Zr2PtGa2 (P4/mbm)

The starting structure is a calculated one from the Alexandria database (agm002978906).

Method
Structure relaxed by r2SCAN in our DFT code. Also run on that structure: the hybrid HSE06 (our DFT code). Relaxed separately: PBEsol (our DFT code) and the machine-learned potential MACE-MPA-0.

Computing times, on virtual CPUs of a shared AMD EPYC server
Method | k-points | One run
r2SCAN (our DFT code) | 5×5×7 | 40 s on 1 CPU
r2SCAN (VASP) | 5×5×7 | not given
PBEsol (our DFT code) | 5×5×7 | 24 s on 1 CPU
r2SCAN (our DFT code, second run) | 5×5×7 | 61 s on 2 CPUs
TM (VASP) | 5×5×7 | not given
HSE06 (our DFT code) | 5×5×7 | 71 s on 6 CPUs
HISS (our DFT code) | 5×5×7 | 49 s on 6 CPUs
MACE-MPA-0 | n/a | under 1 s on 1 CPU
One run is the wall time to compute the 10-atom cell from scratch, at fixed geometry with those k-points, plus any analysis of its bands, orbitals and charges, which differs between methods.

HSE06 tends to make a metal's bands too wide and its moments too large, so a GGA is often nearer to measurement. The density of states is a broadened average over interpolated bands, and can be 20% or more from the value at the Fermi level itself.

Structure
The crystal is tetragonal (P4/mbm). Its primitive cell in extended XYZ format, in Å:
10
Lattice="6.5135 0 0 0 6.5135 0 0 0 4.2008" pbc="T T T"
Ga 2.376 5.633 2.1
Ga 4.137 0.88 2.1
Ga 0.88 2.376 2.1
Ga 5.633 4.137 2.1
Zr 1.121 4.378 0
Zr 5.392 2.136 0
Zr 2.136 1.121 0
Zr 4.378 5.392 0
Pt 0 0 2.1
Pt 3.257 3.257 2.1

Stability
At 0 K, PBEsol finds it unstable, with imaginary vibration at the zone centre (down to 58i cm⁻¹).

Properties
Property | r2SCAN | HSE06 | PBEsol | MACE-MPA-0
Formation energy (eV/atom) | −0.927 | n/a | −0.875 | −0.794
Volume per atom (Å³) | 17.82 | n/a | 17.45 | 18.04
Bulk modulus (GPa) | n/a | n/a | 154 | 132
Density of states at E_F (states/eV per atom) | 0.31 | 0.22 | 0.37 | n/a
Shear modulus (GPa) | n/a | n/a | 79 | 67
Debye temperature from elasticity (K) | n/a | n/a | 363 | 336
Highest phonon at Γ (cm⁻¹) | n/a | n/a | 276 | 234

It has no band gap in r2SCAN. It has none in HSE06 or HISS either.